Relaxed structures: Sn3Si5

The amount of Al in Sn3Si5 was varied, by putting it in place of one Si atom (site 4 of 5) in cells of 32 and 8 atoms. In each cell the atoms and the lattice relaxed.

Sn3Si5 (P3m1), relaxed in r2SCAN (VASP):
{"group": "P3m1", "cell": {"a": 4.096, "c": 13.801}, "sites": [["Si", "1a", 0, 0, 0.7958], ["Si", "1a", 0, 0, 0.9682], ["Si", "1c", "2/3", "1/3", 0.0189], ["Si", "1c", "2/3", "1/3", 0.1906], ["Si", "1c", "2/3", "1/3", 0.7466], ["Sn", "1a", 0, 0, 0.2591], ["Sn", "1a", 0, 0, 0.4623], ["Sn", "1c", "2/3", "1/3", 0.5586]]}

Sn3Si5 (P3m1), relaxed in PBEsol (VASP):
{"group": "P3m1", "cell": {"a": 4.076, "c": 13.764}, "sites": [["Si", "1a", 0, 0, 0.7962], ["Si", "1a", 0, 0, 0.9685], ["Si", "1c", "2/3", "1/3", 0.017], ["Si", "1c", "2/3", "1/3", 0.189], ["Si", "1c", "2/3", "1/3", 0.7492], ["Sn", "1a", 0, 0, 0.2579], ["Sn", "1a", 0, 0, 0.4611], ["Sn", "1c", "2/3", "1/3", 0.561]]}

Al substituting for Si (site 4 of 5) in Sn3Si5 (P3m1), 5% Al, relaxed in r2SCAN (VASP):
{"group": "P3m1", "cell": {"a": 8.187, "c": 13.904}, "sites": [["Al", "1a", 0, 0, 0.7486], ["Si", "1a", 0, 0, 0.019], ["Si", "1a", 0, 0, 0.1898], ["Si", "1c", "2/3", "1/3", 0.7945], ["Si", "1c", "2/3", "1/3", 0.967], ["Si", "3d", 0.0052, 0.5026, 0.7477], ["Si", "3d", 0.1678, 0.3355, 0.9676], ["Si", "3d", 0.169, 0.338, 0.7961], ["Si", "3d", 0.5002, 0.0005, 0.0203], ["Si", "3d", 0.5011, 0.0021, 0.1905], ["Sn", "1a", 0, 0, 0.5583], ["Sn", "1c", "2/3", "1/3", 0.2622], ["Sn", "1c", "2/3", "1/3", 0.4652], ["Sn", "3d", 0.0047, 0.5024, 0.5597], ["Sn", "3d", 0.1655, 0.331, 0.459], ["Sn", "3d", 0.1672, 0.3344, 0.2576]]}

Al substituting for Si (site 4 of 5) in Sn3Si5 (P3m1), 5% Al, relaxed in PBEsol (VASP):
{"group": "P3m1", "cell": {"a": 8.154, "c": 13.865}, "sites": [["Al", "1a", 0, 0, 0.752], ["Si", "1a", 0, 0, 0.0173], ["Si", "1a", 0, 0, 0.1884], ["Si", "1c", "2/3", "1/3", 0.7943], ["Si", "1c", "2/3", "1/3", 0.9668], ["Si", "3d", 0.0048, 0.5024, 0.7492], ["Si", "3d", 0.1678, 0.3355, 0.9681], ["Si", "3d", 0.1694, 0.3387, 0.7964], ["Si", "3d", 0.5005, 0.001, 0.0189], ["Si", "3d", 0.5016, 0.0033, 0.1895], ["Sn", "1a", 0, 0, 0.5613], ["Sn", "1c", "2/3", "1/3", 0.2629], ["Sn", "1c", "2/3", "1/3", 0.4657], ["Sn", "3d", 0.0071, 0.5036, 0.5611], ["Sn", "3d", 0.1645, 0.3289, 0.4576], ["Sn", "3d", 0.1673, 0.3346, 0.2563]]}

Al substituting for Si (site 4 of 5) in Sn3Si5 (P3m1), 20% Al, relaxed in r2SCAN (VASP):
8
Lattice="4.09 0 0 -2.045 3.542 0 0 0 14.2161" pbc="T T T"
Si 2.045 1.181 0.303
Si 2.045 1.181 2.665
Sn 0 0 3.635
Sn 0 0 6.446
Sn 2.045 1.181 7.961
Al 2.045 1.181 10.688
Si 0 0 11.405
Si 0 0 13.761

Al substituting for Si (site 4 of 5) in Sn3Si5 (P3m1), 20% Al, relaxed in PBEsol (VASP):
8
Lattice="4.0741 0 0 -2.0371 3.5283 0 0 0 14.1724" pbc="T T T"
Si 2.037 1.176 0.291
Si 2.037 1.176 2.651
Sn 0 0 3.626
Sn 0 0 6.425
Sn 2.037 1.176 7.951
Al 2.037 1.176 10.667
Si 0 0 11.363
Si 0 0 13.717
